SnGeSiN4 (I212121)

The starting structure is that of Si3N4 (I-43d), with 1/3 of the Si replaced by Ge and 1/3 of the Si replaced by Sn in one ordered arrangement.

How was it computed?
Structure relaxed by PBEsol in the program VASP. Also run on that structure: the hybrid HSE06@PBE (GPAW). Relaxed separately: the machine-learned potential PET-OMAD-S.

Computing times, on virtual CPUs of a shared server
Method | k-points | One run
PBEsol (VASP) | 6×6×6 | not given
TASK (GPAW) | 6×6×6 | 7.1 min on 4 CPUs
HSE06@PBE (GPAW) | 3×3×3 | 3.4 min on 4 CPUs
PET-OMAD-S | n/a | under 1 s on 1 CPU
One run is the wall time to compute the 14-atom cell from scratch, at fixed geometry with those k-points, plus any analysis of its bands, orbitals and charges, which differs between methods.

Where are the atoms?
data_SnGeSiN4
_symmetry_space_group_name_H-M 'I212121'
_symmetry_Int_Tables_number 24
_cell_length_a 6.8
_cell_length_b 6.94
_cell_length_c 6.989
_cell_angle_alpha 90
_cell_angle_beta 90
_cell_angle_gamma 90
loop_
_atom_site_label
_atom_site_fract_x
_atom_site_fract_y
_atom_site_fract_z
N1 0.0041 0.0244 0.0455
N2 0.2825 0.2894 0.2532
Si1 0.8584 0 0.25
Ge1 0 0.25 0.9022
Sn1 0.25 0.8624 0

What is known of its stability?
At 0 K, PET-OMAD-S finds no imaginary vibration at the zone centre.

What does the calculation predict?
Property | Method and value
Band gap (eV) | PBEsol gives 1.63, HSE06@PBE gives 3.01
Formation energy (eV/atom) | PBEsol gives −0.368, PET-OMAD-S gives −0.360
Volume per atom (Å³) | PBEsol gives 11.78, PET-OMAD-S gives 11.84
Bulk modulus (GPa) | PET-OMAD-S gives 173
Harmonic-mean electron mass (m_e) | PBEsol gives 0.242

In PBEsol the gap is indirect; the valence edge is mainly N p; the conduction edge is mainly N s and Sn s. In GPAW, PBEsol gives a formation energy of −0.313 eV/atom.